Relaxed structures: PtNi5

In PtNi5, the spins of the Ni atoms were started parallel, alternating in sign from one plane of Ni to the next, or absent. The atoms, the lattice and the sizes of the moments relaxed in each state.

PtNi5 (Cmmm), spins ferromagnetic, relaxed in PBE (Quantum ESPRESSO):
{"group": "Cmmm", "cell": {"a": 3.62, "b": 10.781, "c": 3.616}, "sites": [["Ni", "2a", 0, 0, 0], ["Ni", "4i", 0, 0.3289, 0], ["Ni", "4j", 0, 0.1709, 0.5], ["Pt", "2c", 0, 0.5, 0.5]]}

PtNi5 (Cmmm), spins alternating (100) planes, relaxed in PBE (Quantum ESPRESSO) (doubtful):
{"group": "Cmmm", "cell": {"a": 3.618, "b": 10.715, "c": 3.611}, "sites": [["Ni", "2a", 0, 0, 0], ["Ni", "4i", 0, 0.3293, 0], ["Ni", "4j", 0, 0.1713, 0.5], ["Pt", "2c", 0, 0.5, 0.5]]}

PtNi5 (Cmmm), no spin, relaxed in PBE (Quantum ESPRESSO):
{"group": "Cmmm", "cell": {"a": 3.616, "b": 10.72, "c": 3.611}, "sites": [["Ni", "2a", 0, 0, 0], ["Ni", "4i", 0, 0.3293, 0], ["Ni", "4j", 0, 0.1713, 0.5], ["Pt", "2c", 0, 0.5, 0.5]]}
